Relaxed structures: TaFeP

Films of TaFeP with (001) faces were cut to different thicknesses. Each has the bulk's composition, and bare surfaces. Indices refer to the conventional cell of the ordered crystal (Pnma). The in-plane lattice was held at the bulk's, and all atoms relaxed.

TaFeP (Pnma), relaxed in PBEsol (GPAW):
{"group": "Pnma", "cell": {"a": 6.072, "b": 3.567, "c": 6.887}, "sites": [["Fe", "4c", 0.142, 0.25, 0.4368], ["P", "4c", 0.2235, 0.75, 0.6197], ["Ta", "4c", 0.0221, 0.25, 0.8236]]}

The (001) surface of TaFeP (Pnma), 3.4 Å film, relaxed in PBEsol (GPAW) (doubtful):
6
Lattice="6.0715 0 0 0 3.5671 0 0 0 15.4245" pbc="T T F"
P 4.826 0.892 6.692
Ta 2.894 2.675 6.735
Fe 0.884 0.892 7.564
Fe 5.187 2.675 7.861
Ta 3.177 0.892 8.69
P 1.246 2.675 8.732

The (001) surface of TaFeP (Pnma), 6.9 Å film, relaxed in PBEsol (GPAW) (doubtful):
12
Lattice="6.0715 0 0 0 3.5671 0 0 0 18.8568" pbc="T T F"
Ta 2.832 2.675 6.617
P 4.784 0.892 6.781
Fe 0.986 0.892 7.277
Fe 5.153 2.675 8.148
P 1.288 2.675 8.57
Ta 3.172 0.892 8.864
Ta 0.136 0.892 9.993
P 4.324 2.675 10.286
Fe 2.118 2.675 10.709
Fe 4.022 0.892 11.58
P 1.748 0.892 12.076
Ta 5.867 2.675 12.24

The (001) surface of TaFeP (Pnma), 10.3 Å film, relaxed in PBEsol (GPAW) (doubtful):
18
Lattice="6.0715 0 0 0 3.5671 0 0 0 22.2891" pbc="T T F"
Ta 2.881 2.675 6.606
P 4.778 0.892 6.782
Fe 0.985 0.892 7.295
Fe 5.183 2.675 8.126
P 1.315 2.675 8.546
Ta 3.205 0.892 8.893
Ta 0.122 0.892 9.953
P 4.39 2.675 10.314
Fe 2.173 2.675 10.691
Fe 3.899 0.892 11.598
P 1.681 0.892 11.975
Ta 5.95 2.675 12.336
Ta 2.867 2.675 13.396
P 4.756 0.892 13.743
Fe 0.889 0.892 14.163
Fe 5.087 2.675 14.994
P 1.293 2.675 15.507
Ta 3.191 0.892 15.683

The (001) surface of TaFeP (Pnma), 13.7 Å film, relaxed in PBEsol (GPAW) (doubtful):
24
Lattice="6.0715 0 0 0 3.5671 0 0 0 25.7213" pbc="T T F"
Ta 2.872 2.675 6.6
P 4.767 0.892 6.778
Fe 0.973 0.892 7.287
Fe 5.17 2.675 8.117
P 1.303 2.675 8.541
Ta 3.193 0.892 8.888
Ta 0.112 0.892 9.945
P 4.384 2.675 10.305
Fe 2.164 2.675 10.689
Fe 3.891 0.892 11.578
P 1.673 0.892 11.956
Ta 5.928 2.675 12.355
Ta 2.892 2.675 13.367
P 4.709 0.892 13.765
Fe 0.855 0.892 14.143
Fe 5.2 2.675 15.032
P 1.348 2.675 15.416
Ta 3.148 0.892 15.777
Ta 0.157 0.892 16.833
P 4.339 2.675 17.18
Fe 2.135 2.675 17.604
Fe 4.009 0.892 18.434
P 1.731 0.892 18.944
Ta 5.907 2.675 19.122
